Relaxed structures: WTiO4

A uniaxial stress strained WTiO4 along [100]. Positive strain is tensile. Indices refer to the conventional cell of the ordered crystal (Cmmm). On the tetragonal axes of the simpler crystal in which Ti and W aren't told apart, [100] is of the type <110>. The atoms and the rest of the lattice relaxed, so that the only stress is the imposed one.

WTiO4 (Cmmm), -1% uniaxial strain along [100], relaxed in PBE (VASP):
{"group": "Cmmm", "cell": {"a": 6.618, "b": 6.918, "c": 2.889}, "sites": [["O", "4h", 0.2036, 0, 0.5], ["O", "4i", 0, 0.2924, 0], ["Ti", "2a", 0, 0, 0], ["W", "2c", 0, 0.5, 0.5]]}

WTiO4 (Cmmm), -2% uniaxial strain along [100], relaxed in PBE (VASP):
{"group": "Cmmm", "cell": {"a": 6.551, "b": 6.911, "c": 2.905}, "sites": [["O", "4h", 0.2023, 0, 0.5], ["O", "4i", 0, 0.2928, 0], ["Ti", "2a", 0, 0, 0], ["W", "2c", 0, 0.5, 0.5]]}

WTiO4 (Cmmm), -3% uniaxial strain along [100], relaxed in PBE (VASP):
{"group": "Cmmm", "cell": {"a": 6.484, "b": 6.902, "c": 2.922}, "sites": [["O", "4h", 0.201, 0, 0.5], ["O", "4i", 0, 0.2933, 0], ["Ti", "2a", 0, 0, 0], ["W", "2c", 0, 0.5, 0.5]]}

WTiO4 (Cmmm), -3% uniaxial strain along [100], other dimensions held, relaxed in PBE (VASP):
{"group": "Cmmm", "cell": {"a": 6.484, "b": 6.925, "c": 2.875}, "sites": [["O", "4h", 0.202, 0, 0.5], ["O", "4i", 0, 0.2916, 0], ["Ti", "2a", 0, 0, 0], ["W", "2c", 0, 0.5, 0.5]]}
